Computed properties of RuCu3Al8 (C2)

RuCu3Al8 was modelled from IrCu3Al8 (C2; itself made from Al2Cu by substitution) by replacing Ir by Ru.

We optimised the atoms and lattice with plane-wave PBEsol in VASP, keeping the symmetry. For comparison we relaxed it with the machine-learned potential MACE-MPA-0.

Computing times, on virtual CPUs of a shared server
Method | k-points | One run
PBEsol (VASP) | 7×7×5 | 4.3 min on 2 CPUs
MACE-MPA-0 | n/a | under 1 s on 1 CPU
One run is the wall time to compute the 12-atom cell from scratch, at fixed geometry with those k-points, plus any analysis of its bands, orbitals and charges, which differs between methods.

The density of states is a broadened average over interpolated bands, and can be 20% or more from the value at the Fermi level itself.

data_RuCu3Al8
_symmetry_space_group_name_H-M 'C2'
_symmetry_Int_Tables_number 5
_cell_length_a 7.66
_cell_length_b 6.048
_cell_length_c 7.801
_cell_angle_alpha 90
_cell_angle_beta 101.89
_cell_angle_gamma 90
loop_
_atom_site_label
_atom_site_fract_x
_atom_site_fract_y
_atom_site_fract_z
Al1 0.2039 0.4657 0.0442
Al2 0.0428 0.7821 0.2095
Al3 0.0482 0.2932 0.7043
Al4 0.2948 0.4597 0.4561
Cu1 0.2413 0.1259 0.2389
Cu2 0 0.1225 0
Ru1 0 0.6244 0.5

Property | PBEsol | MACE-MPA-0
Formation energy (eV/atom) | −0.242 | −0.269
Volume per atom (Å³) | 14.73 | 15.14
Bulk modulus (GPa) | n/a | 113
Density of states within 0.4 eV of E_F (states/eV per atom) | 0.39 | n/a

It has no band gap in PBEsol.

At 0 K, MACE-MPA-0 finds no imaginary vibration in a supercell of 48 atoms.